Relaxed structures: Ba8LaYO10

In Ba8LaYO10, every O atom was replaced by C, N, S or Se. Each began in the structure of Ba8LaYO10, and the atoms and the lattice relaxed within its symmetry.

Ba8LaYO10 (P4), relaxed in PBEsol (Quantum ESPRESSO):
{"group": "P4", "cell": {"a": 8.496, "c": 5.422}, "sites": [["Ba", "4d", 0.099, 0.7009, 0.0007], ["Ba", "4d", 0.1983, 0.3956, 0.4997], ["La", "1b", 0.5, 0.5, 0.01], ["O", "1a", 0, 0, 0.9361], ["O", "1b", 0.5, 0.5, 0.4716], ["O", "4d", 0.0887, 0.7443, 0.4988], ["O", "4d", 0.2259, 0.4083, 0.0003], ["Y", "1a", 0, 0, 0.5333]]}

Ba8LaYC10 (P4), relaxed in PBEsol (Quantum ESPRESSO):
{"group": "P4", "cell": {"a": 8.747, "c": 5.855}, "sites": [["Ba", "4d", 0.0864, 0.7026, 0.0017], ["Ba", "4d", 0.2073, 0.4004, 0.5014], ["C", "1a", 0, 0, 0.9198], ["C", "1b", 0.5, 0.5, 0.5082], ["C", "4d", 0.0691, 0.7398, 0.5002], ["C", "4d", 0.2426, 0.4164, 0.0014], ["La", "1b", 0.5, 0.5, 0.0021], ["Y", "1a", 0, 0, 0.5004]]}

Ba8LaYN10 (P4), relaxed in PBEsol (Quantum ESPRESSO):
{"group": "P4", "cell": {"a": 8.402, "c": 5.816}, "sites": [["Ba", "4d", 0.0887, 0.7026, 0.0024], ["Ba", "4d", 0.2029, 0.3959, 0.499], ["La", "1b", 0.5, 0.5, 0.9956], ["N", "1a", 0, 0, 0.9276], ["N", "1b", 0.5, 0.5, 0.5071], ["N", "4d", 0.0784, 0.7316, 0.4951], ["N", "4d", 0.2344, 0.4055, 0.0004], ["Y", "1a", 0, 0, 0.531]]}

Ba8LaYS10 (P4), relaxed in PBEsol (Quantum ESPRESSO):
{"group": "P4", "cell": {"a": 9.749, "c": 6.209}, "sites": [["Ba", "4d", 0.0966, 0.7012, 0.9975], ["Ba", "4d", 0.1977, 0.4043, 0.4978], ["La", "1b", 0.5, 0.5, 0.9981], ["S", "1a", 0, 0, 0.9661], ["S", "1b", 0.5, 0.5, 0.4978], ["S", "4d", 0.0926, 0.7304, 0.4975], ["S", "4d", 0.2162, 0.4062, 0.998], ["Y", "1a", 0, 0, 0.5237]]}

Ba8LaYSe10 (P4), relaxed in PBEsol (Quantum ESPRESSO):
{"group": "P4", "cell": {"a": 10.089, "c": 6.422}, "sites": [["Ba", "4d", 0.0962, 0.701, 0.9972], ["Ba", "4d", 0.1973, 0.4055, 0.4975], ["La", "1b", 0.5, 0.5, 0.9978], ["Se", "1a", 0, 0, 0.9746], ["Se", "1b", 0.5, 0.5, 0.4974], ["Se", "4d", 0.0936, 0.7281, 0.4974], ["Se", "4d", 0.2152, 0.4056, 0.9977], ["Y", "1a", 0, 0, 0.5202]]}

Ba8LaYC10 (P4), held on the lattice of Ba8LaYO10, relaxed in r2SCAN (VASP):
{"group": "P4", "cell": {"a": 8.55, "c": 5.454}, "sites": [["Ba", "4d", 0.0829, 0.6987, 0.9919], ["Ba", "4d", 0.2064, 0.3993, 0.4951], ["C", "1a", 0, 0, 0.0478], ["C", "1b", 0.5, 0.5, 0.4936], ["C", "4d", 0.0711, 0.7297, 0.4954], ["C", "4d", 0.2434, 0.4144, 0.9953], ["La", "1b", 0.5, 0.5, 0.9954], ["Y", "1a", 0, 0, 0.5018]]}

Ba8LaYC10 (P4), held on the lattice of Ba8LaYO10, relaxed in PBEsol (Quantum ESPRESSO):
{"group": "P4", "cell": {"a": 8.496, "c": 5.421}, "sites": [["Ba", "4d", 0.0771, 0.6963, 0.9899], ["Ba", "4d", 0.1964, 0.4143, 0.4942], ["C", "1a", 0, 0, 0.0679], ["C", "1b", 0.5, 0.5, 0.4938], ["C", "4d", 0.0879, 0.7433, 0.4907], ["C", "4d", 0.2456, 0.4008, 0.9965], ["La", "1b", 0.5, 0.5, 0.9941], ["Y", "1a", 0, 0, 0.5084]]}
